Relaxed structures: CaBiO3

In CaBiO3, one Bi atom in 6 (site 1 of 2) was replaced by Sn or Te. All runs used one cell of 30 atoms, in which the atoms and the lattice relaxed.

CaBiO3 (R3), relaxed in PBEsol (our DFT code):
{"group": "R3", "cell": {"a": 5.853, "c": 14.864}, "sites": [["Bi", "3a", 0, 0, 0.285], ["Bi", "3a", 0, 0, 0.498], ["Ca", "3a", 0, 0, 0.7783], ["Ca", "3a", 0, 0, 0.9997], ["O", "9b", 0.0098, 0.3995, 0.5525], ["O", "9b", 0.0124, 0.7345, 0.3847]]}

CaBiO3 (R3), relaxed in r2SCAN+D3(BJ)-ATM (our DFT code):
{"group": "R3", "cell": {"a": 5.868, "c": 14.749}, "sites": [["Bi", "3a", 0, 0, 0.2844], ["Bi", "3a", 0, 0, 0.4985], ["Ca", "3a", 0, 0, 0.0008], ["Ca", "3a", 0, 0, 0.7782], ["O", "9b", 0.0073, 0.4013, 0.552], ["O", "9b", 0.0133, 0.7375, 0.385]]}

CaBiO3 (R3), relaxed in HSE12s (our DFT code):
{"group": "R3", "cell": {"a": 5.85, "c": 14.735}, "sites": [["Bi", "3a", 0, 0, 0.2842], ["Bi", "3a", 0, 0, 0.4957], ["Ca", "3a", 0, 0, 0.0001], ["Ca", "3a", 0, 0, 0.7791], ["O", "9b", 0.0028, 0.4017, 0.5529], ["O", "9b", 0.0147, 0.7424, 0.385]]}

CaBiO3 (R3), relaxed in HSE06 (VASP):
{"group": "R3", "cell": {"a": 5.877, "c": 14.885}, "sites": [["Bi", "3a", 0, 0, 0.5041], ["Bi", "3a", 0, 0, 0.7155], ["Ca", "3a", 0, 0, 0.0002], ["Ca", "3a", 0, 0, 0.2209], ["O", "9b", 0.0657, 0.3372, 0.7803], ["O", "9b", 0.0734, 0.6807, 0.2819]]}

Sn substituting for Bi (site 1 of 2) in CaBiO3 (R3), 1 in 6, spin-polarized, relaxed in r2SCAN (our DFT code):
30
Lattice="2.9248 5.0658 0 5.8495 0 0 0 0 -14.7731" pbc="T T T"
O 6.701 2.049 -14.028
O 4.273 3.304 -14.028
O 6.575 4.779 -14.028
Ca 2.925 1.689 -13.131
Bi 5.85 3.377 -12.384
O 1.792 0.344 -11.509
O 4.655 1.38 -11.509
O 2.326 3.342 -11.509
Bi 0 0 -10.534
Ca 2.925 1.689 -9.856
O 6.621 1.361 -8.996
O 3.717 3.717 -8.996
O 7.21 5.054 -8.996
Ca 5.85 3.377 -8.127
Sn 0 0 -7.494
O 5.116 1.68 -6.562
O 7.686 3.591 -6.562
O 4.747 4.861 -6.562
Bi 2.925 1.689 -5.716
Ca 5.85 3.377 -4.882
O 3.701 0.328 -4.159
O 1.359 1.697 -4.159
O 3.715 3.04 -4.159
Ca 0 0 -3.401
Bi 2.925 1.689 -2.535
O 5.277 1.641 -1.733
O 7.64 3.75 -1.733
O 4.632 4.741 -1.733
Bi 5.85 3.377 -0.771
Ca 0 0 -0.064

Sn substituting for Bi (site 1 of 2) in CaBiO3 (R3), 1 in 6, spin-polarized, relaxed in PBEsol (our DFT code):
30
Lattice="2.9115 5.0429 0 5.823 0 0 0 0 -14.8201" pbc="T T T"
O 6.672 2.023 -14.069
O 4.239 3.297 -14.069
O 6.559 4.767 -14.069
Ca 2.912 1.681 -13.175
Bi 5.823 3.362 -12.415
O 1.807 0.334 -11.542
O 4.63 1.398 -11.542
O 2.297 3.311 -11.542
Bi 0 0 -10.565
Ca 2.912 1.681 -9.89
O 6.599 1.363 -9.033
O 3.704 3.689 -9.033
O 7.166 5.033 -9.033
Ca 5.823 3.362 -8.161
Sn 0 0 -7.52
O 5.089 1.69 -6.598
O 7.638 3.562 -6.598
O 4.742 4.834 -6.598
Bi 2.912 1.681 -5.732
Ca 5.823 3.362 -4.921
O 3.693 0.31 -4.171
O 1.334 1.689 -4.171
O 3.708 3.043 -4.171
Ca 0 0 -3.398
Bi 2.912 1.681 -2.546
O 5.228 1.619 -1.723
O 7.63 3.718 -1.723
O 4.611 4.748 -1.723
Bi 5.823 3.362 -0.759
Ca 0 0 -0.063

Sn substituting for Bi (site 1 of 2) in CaBiO3 (R3), 1 in 6, spin-polarized, relaxed in r2SCAN+D3(BJ)-ATM (our DFT code):
30
Lattice="2.9188 5.0555 0 5.8376 0 0 0 0 -14.6844" pbc="T T T"
O 6.686 2.043 -13.945
O 4.264 3.3 -13.945
O 6.563 4.769 -13.945
Ca 2.919 1.685 -13.063
Bi 5.838 3.37 -12.3
O 1.789 0.346 -11.447
O 4.644 1.376 -11.447
O 2.324 3.333 -11.447
Bi 0 0 -10.475
Ca 2.919 1.685 -9.795
O 6.608 1.36 -8.942
O 3.711 3.708 -8.942
O 7.193 5.043 -8.942
Ca 5.838 3.37 -8.074
Sn 0 0 -7.441
O 5.11 1.679 -6.513
O 7.666 3.586 -6.513
O 4.737 4.846 -6.513
Bi 2.919 1.685 -5.683
Ca 5.838 3.37 -4.836
O 3.692 0.329 -4.131
O 1.358 1.694 -4.131
O 3.707 3.032 -4.131
Ca 0 0 -3.394
Bi 2.919 1.685 -2.506
O 5.27 1.636 -1.731
O 7.624 3.746 -1.731
O 4.619 4.73 -1.731
Bi 5.838 3.37 -0.772
Ca 0 0 -0.063

Sn substituting for Bi (site 1 of 2) in CaBiO3 (R3), 1 in 6, spin-polarized, relaxed in HSE06 (our DFT code):
30
Lattice="2.9177 5.0536 0 5.8354 0 0 0 0 -14.8122" pbc="T T T"
O 6.683 2.055 -14.062
O 4.273 3.292 -14.062
O 6.549 4.761 -14.062
Ca 2.918 1.685 -13.15
Bi 5.835 3.369 -12.433
O 1.775 0.336 -11.524
O 4.657 1.369 -11.524
O 2.321 3.349 -11.524
Bi 0 0 -10.554
Ca 2.918 1.685 -9.885
O 6.594 1.353 -9.027
O 3.71 3.72 -9.027
O 7.202 5.034 -9.027
Ca 5.835 3.369 -8.16
Sn 0 0 -7.527
O 5.074 1.667 -6.597
O 7.69 3.561 -6.597
O 4.742 4.88 -6.597
Bi 2.918 1.685 -5.726
Ca 5.835 3.369 -4.912
O 3.693 0.332 -4.178
O 1.358 1.689 -4.178
O 3.702 3.033 -4.178
Ca 0 0 -3.381
Bi 2.918 1.685 -2.563
O 5.262 1.652 -1.718
O 7.609 3.73 -1.718
O 4.636 4.724 -1.718
Bi 5.835 3.369 -0.761
Ca 0 0 -0.063

Te substituting for Bi (site 1 of 2) in CaBiO3 (R3), 1 in 6, spin-polarized, relaxed in PBEsol (our DFT code) (doubtful):
30
Lattice="2.9327 5.0796 0 5.8654 0 0 0 0 -14.843" pbc="T T T"
O 6.708 2.002 -14.122
O 4.245 3.349 -14.122
O 6.643 4.808 -14.122
Ca 2.933 1.693 -13.157
Bi 5.865 3.386 -12.432
O 2.146 0.169 -11.48
O 4.646 1.774 -11.48
O 2.006 3.137 -11.48
Bi 0 0 -10.783
Ca 2.933 1.693 -9.805
O 4.324 0.007 -8.917
O 0.777 1.332 -8.917
O 3.698 3.741 -8.917
Ca 5.865 3.386 -8.163
Te 0 0 -7.645
O 4.791 1.97 -6.644
O 7.629 3.164 -6.644
O 5.176 5.025 -6.644
Bi 2.933 1.693 -5.715
Ca 5.865 3.386 -4.946
O 3.761 0.347 -4.207
O 1.353 1.649 -4.207
O 3.684 3.083 -4.207
Ca 0 0 -3.396
Bi 2.933 1.693 -2.55
O 5.267 1.655 -1.761
O 7.664 3.734 -1.761
O 4.665 4.77 -1.761
Bi 5.865 3.386 -0.761
Ca 0 0 -0.147

Te substituting for Bi (site 1 of 2) in CaBiO3 (R3), 1 in 6, spin-polarized, relaxed in r2SCAN+D3(BJ)-ATM (our DFT code):
30
Lattice="2.9487 5.1072 0 5.8973 0 0 0 0 -14.5128" pbc="T T T"
O 6.744 2.011 -13.774
O 4.267 3.369 -13.774
O 6.681 4.835 -13.774
Ca 2.949 1.702 -12.79
Bi 5.897 3.405 -12.073
O 2.289 0.124 -11.101
O 4.646 1.92 -11.101
O 1.911 3.063 -11.101
Bi 0 0 -10.587
Ca 2.949 1.702 -9.445
O 6.64 1.303 -8.752
O 3.706 3.813 -8.752
O 7.346 5.099 -8.752
Ca 5.897 3.405 -8.116
Te 0 0 -7.474
O 4.769 2.019 -6.589
O 7.662 3.12 -6.589
O 5.262 5.075 -6.589
Bi 2.949 1.702 -5.635
Ca 5.897 3.405 -4.875
O 3.782 0.365 -4.143
O 1.374 1.65 -4.143
O 3.69 3.093 -4.143
Ca 0 0 -3.347
Bi 2.949 1.702 -2.486
O 5.312 1.684 -1.736
O 7.68 3.758 -1.736
O 4.7 4.772 -1.736
Bi 5.897 3.405 -0.73
Ca 0 0 -0.132

Te substituting for Bi (site 1 of 2) in CaBiO3 (R3), 1 in 6, spin-polarized, relaxed in HSE06 (our DFT code):
30
Lattice="2.9454 5.1015 0 5.8907 0 0 0 0 -14.7654" pbc="T T T"
O 6.72 2.026 -14.025
O 4.286 3.37 -14.025
O 6.666 4.807 -14.025
Ca 2.945 1.701 -13.067
Bi 5.891 3.401 -12.347
O 2.236 0.12 -11.38
O 4.669 1.877 -11.38
O 1.931 3.105 -11.38
Bi 0 0 -10.769
Ca 2.945 1.701 -9.718
O 6.64 1.313 -8.891
O 3.708 3.796 -8.891
O 7.325 5.094 -8.891
Ca 5.891 3.401 -8.133
Te 0 0 -7.651
O 4.756 2.002 -6.636
O 7.67 3.117 -6.636
O 5.247 5.084 -6.636
Bi 2.945 1.701 -5.704
Ca 5.891 3.401 -4.931
O 3.777 0.378 -4.196
O 1.385 1.641 -4.196
O 3.674 3.082 -4.196
Ca 0 0 -3.369
Bi 2.945 1.701 -2.568
O 5.307 1.697 -1.735
O 7.658 3.748 -1.735
O 4.707 4.758 -1.735
Bi 5.891 3.401 -0.74
Ca 0 0 -0.149
